Relaxed structures: Sc8Al8SO23

A second S atom was put on O sites at different distances from the first, in S-doped ScAlO3. All runs used one cell of 40 atoms, in which the atoms and the lattice relaxed.

Sc8Al8SO23 (P1), relaxed in r2SCAN:
40
Lattice="-5.2629 0.0022 -4.9535 5.3526 -0.0193 -5.0484 0.0149 -7.2638 -0.0125" pbc="T T T"
Al 0.108 -3.674 -9.996
O 0.316 -1.82 -9.454
O -0.944 -6.871 -8.471
O -1.001 -4.178 -8.51
Sc 0.482 -5.513 -7.563
Al -2.562 -3.659 -7.46
Sc -0.413 -1.491 -7.546
O 2.559 -5.488 -6.951
O -2.822 -5.475 -6.886
S 1.014 -3.163 -6.713
O 1.071 -0.347 -6.553
O 3.787 -3.202 -6.004
O -1.598 -0.45 -5.951
O 3.745 -0.479 -6.005
O -1.655 -3.264 -5.857
O -0.207 -5.487 -5.565
Sc -2.983 -1.865 -5.078
Sc 2.372 -1.782 -5.089
Al 0.036 -0.013 -4.968
Sc -2.234 -5.486 -4.918
Sc 3.069 -5.432 -4.919
Al -0.038 -3.626 -4.868
O 0.289 -1.8 -4.337
O 1.691 -6.835 -4.068
O -3.584 -4.11 -4.083
O -3.639 -6.836 -4.017
O 1.645 -4.112 -4.016
O -0.976 -6.821 -3.454
O -0.941 -4.127 -3.413
O -2.301 -1.823 -3.137
O 2.879 -1.826 -3.1
Sc 0.424 -5.481 -2.591
Al -2.439 -3.702 -2.561
Al 2.622 -7.254 -2.515
Al -2.597 -0.005 -2.496
Sc -0.325 -1.801 -2.349
O 1.051 -3.192 -1.553
O 1.031 -0.412 -1.562
O -0.221 -5.462 -0.615
Al 0.031 -7.236 -0.047

Sc8Al8SO23 (P1), relaxed in r2SCAN+D3(BJ):
40
Lattice="-5.2489 0.0028 -4.9349 5.3379 -0.0197 -5.0289 0.0156 -7.2327 -0.0123" pbc="T T T"
Al 0.108 -3.658 -9.957
O 0.314 -1.813 -9.419
O -0.998 -4.156 -8.475
O -0.942 -6.84 -8.437
Sc 0.481 -5.489 -7.536
Sc -0.413 -1.485 -7.519
Al -2.554 -3.644 -7.432
O -2.812 -5.453 -6.861
O 2.551 -5.463 -6.924
S 1.01 -3.149 -6.688
O 1.068 -0.346 -6.53
O 3.775 -3.189 -5.975
O 3.734 -0.474 -5.981
O -1.593 -0.447 -5.926
O -1.649 -3.252 -5.832
O -0.204 -5.461 -5.544
Sc -2.977 -1.857 -5.06
Sc 2.363 -1.772 -5.069
Sc -2.226 -5.459 -4.899
Sc 3.062 -5.411 -4.901
Al 0.034 -0.013 -4.949
Al -0.036 -3.611 -4.849
O 0.288 -1.794 -4.321
O 1.687 -6.81 -4.056
O -3.574 -4.091 -4.066
O -3.629 -6.808 -4.006
O 1.643 -4.093 -4.004
O -0.971 -6.792 -3.438
O -0.936 -4.108 -3.395
O -2.297 -1.813 -3.125
O 2.871 -1.821 -3.086
Sc 0.426 -5.456 -2.581
Al 2.615 -7.226 -2.506
Al -2.433 -3.684 -2.55
Al -2.592 -0.004 -2.488
Sc -0.326 -1.795 -2.34
O 1.047 -3.181 -1.551
O 1.027 -0.41 -1.558
O -0.22 -5.437 -0.613
Al 0.03 -7.206 -0.048

Sc4Al4SO11 (P1), close pair, relaxed in HSE06:
40
Lattice="-5.4287 0.0209 -5.0758 5.3816 -0.0352 -5.0246 0.0388 -7.2848 -0.0102" pbc="T T T"
O 0.122 -1.81 -9.532
O -1.042 -6.89 -8.552
O -1.172 -4.153 -8.605
Sc 0.392 -5.583 -7.593
Al -2.72 -3.621 -7.551
Sc -0.581 -1.554 -7.548
O -2.955 -5.478 -7.047
O 2.539 -5.553 -6.908
S 0.978 -3.19 -6.78
O 0.949 -0.332 -6.61
O -1.677 -3.06 -6.055
O -1.766 -0.409 -6.068
O 3.726 -3.221 -5.963
O 3.707 -0.534 -5.996
O -0.259 -5.487 -5.601
Sc -2.218 -5.898 -5.152
Al 5.365 -7.315 -5.076
Al 5.227 -3.613 -5.061
Sc -3.149 -1.784 -5.078
Sc 2.335 -1.849 -5.081
Al 0.138 -7.275 -4.99
Sc 3.072 -5.435 -4.871
Al -0.14 -3.603 -4.939
O 0.266 -1.766 -4.408
S -3.621 -4.19 -4.296
O -3.683 -7.003 -4.112
O 1.712 -6.845 -4.095
O 1.656 -4.086 -4.046
O -0.973 -6.822 -3.513
O -0.862 -4.014 -3.359
O -2.323 -1.79 -3.156
O 2.878 -1.806 -3.12
Al 2.63 -7.301 -2.558
Sc 0.438 -5.436 -2.575
Al -2.389 -3.759 -2.483
Al -2.661 -0.014 -2.51
Sc -0.34 -1.782 -2.437
O 1.006 -3.162 -1.592
O 1 -0.385 -1.575
O -0.302 -5.483 -0.651

Sc4Al4SO11 (P1), close pair, relaxed in r2SCAN:
40
Lattice="-5.4357 0.0229 -5.0765 5.3974 -0.034 -5.0348 0.0394 -7.294 -0.0079" pbc="T T T"
O 0.126 -1.809 -9.549
O -1.038 -6.894 -8.56
O -1.169 -4.147 -8.614
Sc 0.4 -5.585 -7.598
Al -2.721 -3.623 -7.561
Sc -0.573 -1.561 -7.56
O -2.944 -5.48 -7.05
O 2.553 -5.557 -6.92
S 0.991 -3.192 -6.78
O 0.964 -0.337 -6.615
O -1.677 -3.075 -6.057
O -1.753 -0.402 -6.068
O 3.745 -3.216 -5.977
O 3.723 -0.521 -6.007
O -0.244 -5.494 -5.601
Al 5.387 -7.319 -5.08
Sc -2.211 -5.885 -5.143
Al 5.24 -3.617 -5.074
Sc -3.149 -1.785 -5.087
Sc 2.343 -1.834 -5.091
Al 0.134 -7.29 -4.996
Sc 3.081 -5.452 -4.878
Al -0.13 -3.608 -4.937
O 0.261 -1.773 -4.412
S -3.633 -4.19 -4.296
O -3.692 -7.006 -4.109
O 1.717 -6.865 -4.098
O 1.658 -4.095 -4.052
O -0.973 -6.839 -3.508
O -0.873 -4.032 -3.368
O -2.332 -1.793 -3.158
O 2.881 -1.808 -3.121
Al 2.644 -7.308 -2.556
Sc 0.443 -5.449 -2.58
Al -2.393 -3.76 -2.484
Al -2.668 -0.012 -2.513
Sc -0.341 -1.775 -2.433
O 1.01 -3.167 -1.6
O 1.009 -0.378 -1.573
O -0.299 -5.487 -0.65

Sc4Al4SO11 (P1), close pair, relaxed in r2SCAN+D3(BJ):
40
Lattice="-5.422 0.0251 -5.0557 5.387 -0.0367 -5.0176 0.0427 -7.2641 -0.0083" pbc="T T T"
O 0.13 -1.802 -9.513
O -1.163 -4.128 -8.578
O -1.031 -6.863 -8.525
Sc 0.407 -5.564 -7.569
Al -2.71 -3.608 -7.531
Sc -0.569 -1.558 -7.536
O -2.928 -5.455 -7.021
O 2.55 -5.532 -6.897
S 0.992 -3.18 -6.758
O 0.967 -0.34 -6.595
O 3.737 -3.201 -5.955
O -1.671 -3.067 -6.026
O 3.718 -0.517 -5.984
O -1.74 -0.4 -6.041
O -0.234 -5.472 -5.578
Al 5.383 -7.288 -5.061
Sc -2.196 -5.852 -5.117
Al 5.231 -3.606 -5.057
Sc -3.142 -1.776 -5.073
Sc 2.338 -1.824 -5.073
Al 0.133 -7.265 -4.981
Sc 3.078 -5.433 -4.863
Al -0.127 -3.594 -4.919
O 0.262 -1.771 -4.395
S -3.624 -4.172 -4.282
O -3.681 -6.975 -4.093
O 1.716 -6.841 -4.088
O 1.659 -4.079 -4.041
O -0.965 -6.814 -3.49
O -0.872 -4.025 -3.356
O -2.325 -1.786 -3.148
O 2.875 -1.804 -3.108
Sc 0.449 -5.427 -2.574
Al 2.644 -7.278 -2.546
Al -2.387 -3.737 -2.479
Al -2.661 -0.011 -2.503
Sc -0.341 -1.765 -2.421
O 1.009 -3.155 -1.597
O 1.009 -0.376 -1.567
O -0.298 -5.461 -0.649

Sc4Al4SO11 (P1), middle pair, relaxed in HSE06:
40
Lattice="-5.3585 -0.0066 -5.0817 5.381 0.013 -5.1058 -0.013 -7.3149 0.0044" pbc="T T T"
O 0.239 -1.816 -9.716
O -1.02 -6.879 -8.68
O -1.092 -4.218 -8.694
Sc -0.36 -1.344 -7.838
Sc 0.428 -5.517 -7.7
Al -2.637 -3.69 -7.647
O -2.954 -5.52 -7.088
O 2.517 -5.462 -7.028
S 0.893 -3.131 -6.818
O 1.077 -0.287 -6.682
O 3.748 -0.439 -6.099
O 3.732 -3.212 -6.046
O -1.794 -3.501 -5.93
S -1.743 -0.554 -5.896
O -0.205 -5.493 -5.616
Sc 2.384 -1.769 -5.19
Sc -2.292 -5.471 -5.082
Al 5.286 -3.688 -5.109
Al 0.158 -7.236 -4.976
Sc 3.066 -5.452 -4.982
Sc -3.146 -2.291 -4.996
Al -0.037 -3.664 -4.909
O 0.353 -1.792 -4.349
O 1.737 -6.881 -4.191
O -3.702 -4.13 -4.137
O 1.63 -4.144 -4.073
O -3.804 -6.806 -4.041
O -0.996 -6.798 -3.458
O -0.992 -4.083 -3.438
O 2.963 -1.853 -3.21
O -2.365 -1.839 -3.134
Al -2.634 -7.276 -2.565
Sc 0.374 -5.453 -2.57
Al 2.511 -0.007 -2.643
Al -2.5 -3.744 -2.523
Sc -0.356 -1.789 -2.412
O 0.915 -0.308 -1.719
O 1.006 -3.237 -1.564
O -0.271 -5.468 -0.623
Al 0.04 -7.248 -0.101

Sc4Al4SO11 (P1), middle pair, relaxed in PBEsol:
40
Lattice="-5.3641 -0.0064 -5.0744 5.3833 0.0128 -5.095 -0.0128 -7.2989 0.0043" pbc="T T T"
O 0.229 -1.814 -9.698
O -1.027 -6.857 -8.66
O -1.091 -4.21 -8.667
Sc -0.373 -1.346 -7.82
Sc 0.424 -5.505 -7.684
Al -2.642 -3.675 -7.631
O -2.956 -5.504 -7.066
O 2.51 -5.457 -7.008
S 0.89 -3.122 -6.818
O 1.069 -0.296 -6.672
O 3.746 -0.44 -6.085
O 3.726 -3.207 -6.027
O -1.797 -3.479 -5.913
S -1.748 -0.55 -5.874
O -0.208 -5.481 -5.616
Sc 2.383 -1.772 -5.185
Sc -2.293 -5.455 -5.072
Al 5.292 -3.68 -5.095
Al 0.161 -7.224 -4.967
Sc 3.07 -5.435 -4.975
Sc -3.16 -2.273 -4.99
Al -0.039 -3.652 -4.904
O 0.36 -1.79 -4.334
O 1.742 -6.856 -4.189
O -3.707 -4.126 -4.13
O 1.639 -4.131 -4.074
O -3.806 -6.788 -4.042
O -0.99 -6.787 -3.444
O -0.988 -4.087 -3.429
O 2.961 -1.845 -3.206
O -2.366 -1.84 -3.138
Al -2.642 -7.266 -2.565
Sc 0.382 -5.445 -2.566
Al 2.523 -0.005 -2.642
Al -2.502 -3.739 -2.523
Sc -0.361 -1.783 -2.408
O 0.918 -0.313 -1.719
O 1.004 -3.226 -1.569
O -0.273 -5.458 -0.628
Al 0.038 -7.236 -0.097

Sc4Al4SO11 (P1), middle pair, relaxed in r2SCAN:
40
Lattice="-5.3691 -0.0073 -5.0872 5.3903 0.0119 -5.1099 -0.0129 -7.3171 0.003" pbc="T T T"
O 0.228 -1.821 -9.731
O -1.028 -6.882 -8.69
O -1.094 -4.215 -8.701
Sc -0.362 -1.353 -7.845
Sc 0.425 -5.52 -7.707
Al -2.643 -3.69 -7.654
O -2.954 -5.521 -7.098
O 2.523 -5.469 -7.04
S 0.898 -3.133 -6.825
O 1.08 -0.288 -6.682
O 3.74 -3.219 -6.055
O 3.753 -0.435 -6.105
O -1.799 -3.497 -5.935
S -1.741 -0.551 -5.903
O -0.2 -5.497 -5.616
Sc 2.389 -1.774 -5.195
Sc -2.296 -5.473 -5.086
Al 5.298 -3.692 -5.116
Al 0.16 -7.241 -4.979
Sc 3.071 -5.453 -4.99
Sc -3.157 -2.28 -5.007
Al -0.039 -3.664 -4.916
O 0.352 -1.795 -4.351
O 1.736 -6.881 -4.19
O -3.712 -4.133 -4.142
O 1.634 -4.14 -4.079
O -3.813 -6.815 -4.049
O -0.998 -6.804 -3.459
O -0.996 -4.087 -3.446
O 2.964 -1.852 -3.21
O -2.375 -1.841 -3.137
Al -2.642 -7.282 -2.57
Sc 0.378 -5.455 -2.574
Al 2.518 -0.006 -2.645
Al -2.505 -3.746 -2.53
Sc -0.359 -1.79 -2.413
O 0.921 -0.31 -1.715
O 1.007 -3.242 -1.572
O -0.265 -5.473 -0.621
Al 0.037 -7.253 -0.1

Sc4Al4SO11 (P1), middle pair, relaxed in r2SCAN+D3(BJ):
40
Lattice="-5.356 -0.0074 -5.0669 5.3798 0.0117 -5.0922 -0.0128 -7.2853 0.0028" pbc="T T T"
O 0.225 -1.814 -9.698
O -1.025 -6.851 -8.657
O -1.088 -4.196 -8.662
Sc -0.363 -1.351 -7.816
Sc 0.425 -5.499 -7.676
Al -2.633 -3.673 -7.624
O -2.946 -5.496 -7.067
O 2.516 -5.447 -7.014
S 0.897 -3.12 -6.803
O 1.08 -0.29 -6.658
O 3.747 -0.431 -6.082
O 3.733 -3.206 -6.032
O -1.789 -3.476 -5.911
S -1.733 -0.55 -5.877
O -0.199 -5.473 -5.596
Sc 2.384 -1.767 -5.177
Sc -2.288 -5.451 -5.06
Al 5.29 -3.677 -5.095
Al 0.162 -7.212 -4.96
Sc 3.067 -5.428 -4.973
Sc -3.155 -2.263 -4.993
Al -0.04 -3.643 -4.901
O 0.354 -1.787 -4.333
O 1.735 -6.848 -4.176
O -3.704 -4.118 -4.128
O 1.633 -4.121 -4.067
O -3.802 -6.789 -4.037
O -0.994 -6.774 -3.447
O -0.992 -4.068 -3.433
O 2.956 -1.843 -3.196
O -2.368 -1.833 -3.13
Al -2.636 -7.253 -2.561
Sc 0.381 -5.427 -2.568
Al 2.515 -0.006 -2.633
Al -2.501 -3.729 -2.525
Sc -0.36 -1.787 -2.4
O 0.922 -0.315 -1.707
O 1.006 -3.232 -1.569
O -0.265 -5.449 -0.623
Al 0.036 -7.221 -0.099

Sc4Al4SO11 (P1), far pair, relaxed in HSE06:
40
Lattice="-5.3946 -0.0207 -5.0883 5.3796 -0.013 -5.0724 -0.0052 -7.2938 -0.0249" pbc="T T T"
O 0.148 -1.88 -9.642
O -1.113 -4.245 -8.676
O -1.12 -6.924 -8.637
Sc -0.481 -1.422 -7.676
Sc 0.342 -5.524 -7.617
O -2.956 -5.502 -7.091
O 2.499 -5.49 -6.974
S 0.923 -3.173 -6.842
O 1.001 -0.344 -6.596
O 3.753 -3.236 -6.052
O -1.653 -0.518 -6.111
O -1.754 -3.322 -6.002
O 3.669 -0.538 -6.011
O -0.248 -5.509 -5.623
Sc -2.234 -5.211 -5.206
Al 5.2 -0.061 -5.212
Al 5.351 -3.692 -5.091
Sc -3.109 -1.971 -5.09
Sc 2.331 -1.873 -5.105
Al -0.025 -0.033 -5.011
Sc 3.035 -5.438 -4.925
Al -0.015 -3.632 -4.921
O 0.266 -1.836 -4.411
S -3.688 -6.859 -4.259
O -3.655 -4.008 -4.225
O 1.647 -6.848 -4.106
O 1.659 -4.061 -4.107
O -0.978 -4.159 -3.496
O -0.951 -6.931 -3.426
O -2.31 -1.892 -3.162
O 2.909 -1.843 -3.131
Sc 0.392 -5.548 -2.622
Al -2.486 -3.739 -2.591
Al 2.695 -3.635 -2.562
Al 2.591 -0.017 -2.5
Al -2.559 -7.277 -2.438
Sc -0.338 -1.848 -2.434
O 1.03 -3.238 -1.592
O 0.957 -0.429 -1.648
O -0.337 -5.509 -0.689

Sc4Al4SO11 (P1), far pair, relaxed in PBEsol:
40
Lattice="-5.3961 -0.0206 -5.0736 5.3829 -0.0134 -5.0596 -0.0049 -7.2854 -0.025" pbc="T T T"
O 0.152 -1.881 -9.611
O -1.121 -6.904 -8.614
O -1.108 -4.243 -8.642
Sc -0.481 -1.42 -7.66
Sc 0.351 -5.511 -7.609
Al -2.69 -3.654 -7.618
Al 2.814 -7.29 -7.494
O -2.955 -5.496 -7.056
O 2.494 -5.488 -6.947
S 0.922 -3.163 -6.839
O 1.009 -0.36 -6.584
O -1.654 -0.513 -6.08
O -1.746 -3.311 -5.968
O 3.75 -3.233 -6.028
O 3.669 -0.553 -5.995
O -0.229 -5.497 -5.62
Sc -2.209 -5.233 -5.176
Al 5.197 -0.058 -5.201
Al 5.362 -3.697 -5.073
Sc -3.116 -1.958 -5.085
Sc 2.325 -1.878 -5.096
Al -0.02 -0.033 -4.998
Sc 3.031 -5.428 -4.913
Al -0.022 -3.618 -4.917
O 0.269 -1.828 -4.386
S -3.694 -6.851 -4.258
O -3.654 -4.025 -4.207
O 1.647 -6.833 -4.097
O 1.665 -4.052 -4.098
O -0.969 -4.154 -3.477
O -0.961 -6.895 -3.426
O -2.311 -1.885 -3.17
O 2.911 -1.838 -3.124
Sc 0.402 -5.53 -2.62
Al -2.491 -3.74 -2.587
Al 2.596 -0.015 -2.493
Sc -0.346 -1.859 -2.418
O 0.951 -0.436 -1.651
O 1.031 -3.235 -1.588
O -0.347 -5.501 -0.699

Sc4Al4SO11 (P1), far pair, relaxed in r2SCAN:
40
Lattice="-5.4043 -0.0213 -5.0907 5.3896 -0.015 -5.0751 -0.0043 -7.2985 -0.0266" pbc="T T T"
O 0.139 -1.887 -9.654
O -1.115 -4.243 -8.68
O -1.126 -6.931 -8.648
Sc -0.482 -1.433 -7.68
Sc 0.345 -5.525 -7.626
Al -2.701 -3.663 -7.649
O -2.953 -5.509 -7.095
O 2.509 -5.497 -6.981
S 0.931 -3.174 -6.846
O 1.008 -0.349 -6.598
O 3.762 -3.243 -6.056
O -1.654 -0.511 -6.11
O -1.753 -3.324 -6.003
O 3.68 -0.539 -6.019
O -0.234 -5.512 -5.623
Sc -2.227 -5.235 -5.2
Al 5.207 -0.062 -5.216
Al 5.364 -3.701 -5.095
Sc -3.118 -1.968 -5.101
Sc 2.334 -1.873 -5.107
Al -0.021 -0.034 -5.014
Sc 3.038 -5.442 -4.931
Al -0.02 -3.63 -4.928
O 0.261 -1.835 -4.412
S -3.702 -6.868 -4.26
O -3.662 -4.02 -4.224
O 1.649 -6.856 -4.108
O 1.659 -4.063 -4.105
O -0.978 -4.156 -3.498
O -0.958 -6.924 -3.439
O -2.319 -1.892 -3.166
O 2.909 -1.845 -3.124
Sc 0.397 -5.545 -2.626
Al -2.491 -3.742 -2.596
Al 2.599 -0.017 -2.502
Al -2.565 -7.284 -2.443
Sc -0.342 -1.856 -2.432
O 1.033 -3.244 -1.593
O 0.96 -0.434 -1.65
O -0.336 -5.513 -0.69
